Relaxed structures: HfTiO4

Biaxial strain was applied to HfTiO4 in the (001) plane. Positive strain is tensile. Indices refer to the conventional cell of the ordered crystal (Pmn21). The atoms and the rest of the lattice relaxed, so that the only stress is the imposed one.

HfTiO4 (Pmn21), +0.75% biaxial strain in the (001) plane, relaxed in PBEsol (VASP):
{"group": "Pmn2_1", "cell": {"a": 3.911, "b": 6.254, "c": 9.113}, "sites": [["Hf", "2a", 0, 0.7484, 0.6376], ["O", "2a", 0, 0.0079, 0.7559], ["O", "2a", 0, 0.2509, 0.0799], ["O", "2a", 0, 0.4862, 0.7532], ["O", "2a", 0, 0.751, 0.4109], ["Ti", "2a", 0, 0.2484, 0.8625]]}

HfTiO4 (Pmn21), +1.5% biaxial strain in the (001) plane, relaxed in PBEsol (VASP):
{"group": "Pmn2_1", "cell": {"a": 3.941, "b": 6.301, "c": 9.004}, "sites": [["Hf", "2a", 0, 0.7492, 0.6379], ["O", "2a", 0, 0.0099, 0.7549], ["O", "2a", 0, 0.2505, 0.0815], ["O", "2a", 0, 0.4873, 0.7536], ["O", "2a", 0, 0.7505, 0.4098], ["Ti", "2a", 0, 0.2492, 0.8622]]}

HfTiO4 (Pmn21), +2.25% biaxial strain in the (001) plane, relaxed in PBEsol (VASP):
{"group": "Pmn2_1", "cell": {"a": 3.97, "b": 6.348, "c": 8.894}, "sites": [["Hf", "2a", 0, 0.7491, 0.6383], ["O", "2a", 0, 0.01, 0.7548], ["O", "2a", 0, 0.2507, 0.083], ["O", "2a", 0, 0.4868, 0.7533], ["O", "2a", 0, 0.7507, 0.4087], ["Ti", "2a", 0, 0.2491, 0.8619]]}

HfTiO4 (Pmn21), +2.25% biaxial strain in the (001) plane, other dimensions held, relaxed in PBEsol (VASP):
{"group": "Pmn2_1", "cell": {"a": 3.97, "b": 6.348, "c": 9.223}, "sites": [["Hf", "2a", 0, 0.7499, 0.6376], ["O", "2a", 0, 0.0116, 0.7541], ["O", "2a", 0, 0.25, 0.0793], ["O", "2a", 0, 0.4882, 0.754], ["O", "2a", 0, 0.75, 0.4134], ["Ti", "2a", 0, 0.2499, 0.8617]]}
